Relaxed structures: PdCu4Sb

One point defect at a time was put into PdCu4Sb: Sb-on-Cu antisite; Sb vacancy; N interstitial. The perfect cell has 24 atoms. Its lattice was held, and the atoms relaxed.

A neutral Sb-on-Cu antisite in PdCu4Sb (F-43m), 24-atom cell, relaxed in r2SCAN:
{"group": "R3m", "cell": {"a": 9.782, "c": 11.98}, "sites": [["Cu", "9b", 0.0054, 0.5027, 0.6265], ["Cu", "9b", 0.0851, 0.1702, 0.7916], ["Cu", "9b", 0.1678, 0.0839, 0.4466], ["Cu", "18c", 0.0027, 0.2524, 0.129], ["Pd", "3a", 0, 0, 0.0065], ["Pd", "9b", 0.1678, 0.3356, 0.3348], ["Sb", "3a", 0, 0, 0.2481], ["Sb", "3a", 0, 0, 0.6207], ["Sb", "9b", 0.182, 0.364, 0.5841]]}

A neutral Sb-on-Cu antisite in PdCu4Sb (F-43m), 24-atom cell, relaxed in PBEsol:
{"group": "R3m", "cell": {"a": 9.73, "c": 11.917}, "sites": [["Cu", "9b", 0.0044, 0.5022, 0.6264], ["Cu", "9b", 0.085, 0.17, 0.7922], ["Cu", "9b", 0.1678, 0.0839, 0.4474], ["Cu", "18c", 0.0025, 0.2521, 0.1286], ["Pd", "3a", 0, 0, 0.0058], ["Pd", "9b", 0.1678, 0.3356, 0.3348], ["Sb", "3a", 0, 0, 0.2477], ["Sb", "3a", 0, 0, 0.6213], ["Sb", "9b", 0.1811, 0.3623, 0.5838]]}

A neutral Sb-on-Cu antisite in PdCu4Sb (F-43m), 24-atom cell, relaxed in r2SCAN+SOC:
{"group": "R3m", "cell": {"a": 9.782, "c": 11.98}, "sites": [["Cu", "9b", 0.0054, 0.5027, 0.6265], ["Cu", "9b", 0.0851, 0.1702, 0.7916], ["Cu", "9b", 0.1677, 0.0839, 0.4466], ["Cu", "18c", 0.0027, 0.2524, 0.129], ["Pd", "3a", 0, 0, 0.0065], ["Pd", "9b", 0.1677, 0.3355, 0.3349], ["Sb", "3a", 0, 0, 0.2481], ["Sb", "3a", 0, 0, 0.6207], ["Sb", "9b", 0.182, 0.3641, 0.584]]}

A neutral Sb vacancy in PdCu4Sb (F-43m), 24-atom cell, relaxed in r2SCAN:
{"group": "P-43m", "cell": {"a": 6.917}, "sites": [["Cu", "4e", 0.1256, 0.1256, 0.1256], ["Cu", "12i", 0.1274, 0.3771, 0.3771], ["Pd", "4e", 0.2548, 0.2548, 0.7452], ["Sb", "3d", 0, 0, 0.5]]}

A neutral Sb vacancy in PdCu4Sb (F-43m), 24-atom cell, relaxed in PBEsol:
{"group": "P-43m", "cell": {"a": 6.88}, "sites": [["Cu", "4e", 0.1256, 0.1256, 0.1256], ["Cu", "12i", 0.1278, 0.3773, 0.3773], ["Pd", "4e", 0.2528, 0.2528, 0.7472], ["Sb", "3d", 0, 0, 0.5]]}

A neutral Sb vacancy in PdCu4Sb (F-43m), 24-atom cell, relaxed in r2SCAN+SOC:
{"group": "P-43m", "cell": {"a": 6.917}, "sites": [["Cu", "4e", 0.1256, 0.1256, 0.1256], ["Cu", "12i", 0.1274, 0.3771, 0.3771], ["Pd", "4e", 0.255, 0.255, 0.745], ["Sb", "3d", 0, 0, 0.5]]}

A neutral N interstitial in PdCu4Sb (F-43m), 24-atom cell, relaxed in r2SCAN:
25
Lattice="0 6.9166 0 0 0 6.9166 6.9166 0 0" pbc="T T T"
Pd 6.832 6.901 0.037
Pd 3.501 3.278 0.146
Cu 2.444 0.792 0.72
Cu 0.848 2.65 0.845
Cu 6.015 4.364 0.81
Cu 4.251 6.074 0.963
Sb 1.656 5.234 1.611
Sb 5.192 1.717 1.715
Cu 0.806 0.895 2.518
Cu 2.606 2.483 2.51
Cu 4.346 4.238 2.556
Cu 6.036 6.014 2.591
Pd 3.425 0.086 3.438
Pd 6.82 3.455 3.463
Cu 2.356 4.423 3.956
Cu 5.928 0.991 4.2
Cu 0.913 6.248 4.344
Cu 4.119 2.609 4.433
Sb 5.48 5.445 5.092
Sb 1.553 1.703 5.161
N 3.732 4.33 5.253
Cu 0.767 4.271 5.919
Cu 4.273 0.765 6.021
Cu 2.634 5.832 6.027
Cu 5.973 2.526 6.079

A neutral N interstitial in PdCu4Sb (F-43m), 24-atom cell, relaxed in PBEsol:
25
Lattice="0 6.8803 0 0 0 6.8803 6.8803 0 0" pbc="T T T"
Pd 6.805 6.869 0.02
Pd 3.462 3.282 0.145
Cu 2.434 0.799 0.713
Cu 5.972 4.343 0.793
Cu 0.841 2.645 0.853
Cu 4.221 6.037 0.958
Sb 1.636 5.211 1.607
Sb 5.158 1.699 1.699
Cu 0.802 0.889 2.501
Cu 2.6 2.461 2.504
Cu 4.328 4.215 2.552
Cu 6.009 5.984 2.568
Pd 3.409 0.061 3.426
Pd 6.787 3.436 3.439
Cu 2.34 4.394 3.94
Cu 5.898 0.986 4.173
Cu 0.908 6.219 4.322
Cu 4.102 2.598 4.415
Sb 1.562 1.703 5.132
Sb 5.455 5.403 5.055
N 3.694 4.3 5.252
Cu 0.774 4.247 5.892
Cu 4.26 0.76 5.99
Cu 5.946 2.515 6.044
Cu 2.618 5.813 5.992

A neutral N interstitial in PdCu4Sb (F-43m), 24-atom cell, relaxed in r2SCAN+SOC:
25
Lattice="0 6.9169 0 0 0 6.9169 6.9169 0 0" pbc="T T T"
Pd 6.832 6.898 0.035
Pd 3.51 3.276 0.15
Cu 2.445 0.792 0.721
Cu 0.855 2.654 0.842
Cu 6.015 4.361 0.81
Cu 4.251 6.072 0.963
Sb 1.655 5.235 1.613
Sb 5.194 1.716 1.715
Cu 0.804 0.898 2.515
Cu 2.607 2.482 2.513
Cu 4.347 4.239 2.559
Cu 6.038 6.015 2.589
Pd 3.425 0.084 3.437
Pd 6.82 3.455 3.461
Cu 2.355 4.424 3.958
Cu 5.928 0.992 4.199
Cu 0.914 6.252 4.343
Cu 4.119 2.611 4.436
Sb 5.478 5.447 5.086
Sb 1.553 1.706 5.162
N 3.729 4.331 5.259
Cu 0.759 4.274 5.914
Cu 4.271 0.763 6.019
Cu 2.63 5.83 6.031
Cu 5.974 2.522 6.081
